Computed properties of SnReS4 (Imma)

SnReS4 was derived from SnMoS4 (Imma; itself made from SnS2 by substitution) by replacing Mo by Re.

The DFT code relaxed the cell in PBE, with the DFT code's soft PAW datasets, plane waves to 420 eV, Gaussian smearing of 0.1 eV. That geometry also served for the hybrid HSE06 and r2SCAN. A copy was also relaxed with the machine-learned potential MACE-MPA-0.

Computing times, on virtual CPUs of a shared Intel Xeon (Granite Rapids) server
Method | k-points | One run
PBE | 6×6×6 | 2.6 min on 4 CPUs
r2SCAN | 6×6×6 | 2.9 min on 4 CPUs
HSE06 | 4×4×4 | 3.9 min on 8 CPUs
MACE-MPA-0 | n/a | under 1 s on 1 CPU
One run is the wall time to compute the 12-atom cell from scratch, at fixed geometry with those k-points, plus any analysis of its bands, orbitals and charges, which differs between methods.

A machine-learned potential finds that this structure, once disturbed, distorts and gains at least 55 meV per atom. The density of states is a broadened average over interpolated bands, and can be 20% or more from the value at the Fermi level itself. The formation energy's elemental references include the S8 molecule. The spins were started parallel, and another order may lie lower.

data_SnReS4
_symmetry_space_group_name_H-M 'Imma'
_symmetry_Int_Tables_number 74
_cell_length_a 6.53
_cell_length_b 7.823
_cell_length_c 10.859
_cell_angle_alpha 90
_cell_angle_beta 90
_cell_angle_gamma 90
loop_
_atom_site_label
_atom_site_fract_x
_atom_site_fract_y
_atom_site_fract_z
S1 0 0.0233 0.2583
S2 0.2294 0.25 0.0331
Re1 0.25 0.25 0.25
Sn1 0 0 0.5

Formation energy (eV/atom): PBE gives −0.313, MACE-MPA-0 gives −0.310
Spin moment per atom (μB): PBE gives 0.06, HSE06 gives 0.18, r2SCAN gives 0.15
Volume per atom (Å³): PBE gives 23.11, MACE-MPA-0 gives 21.82
Bulk modulus (GPa): MACE-MPA-0 gives 35
Density of states within 0.4 eV of E_F (states/eV per atom): PBE gives 0.58, r2SCAN gives 0.47

It has no band gap in PBE, and the states at the Fermi level are mainly Re d and S p.

At 0 K, MACE-MPA-0 finds it unstable, with imaginary vibration at the zone centre (down to 168i cm⁻¹).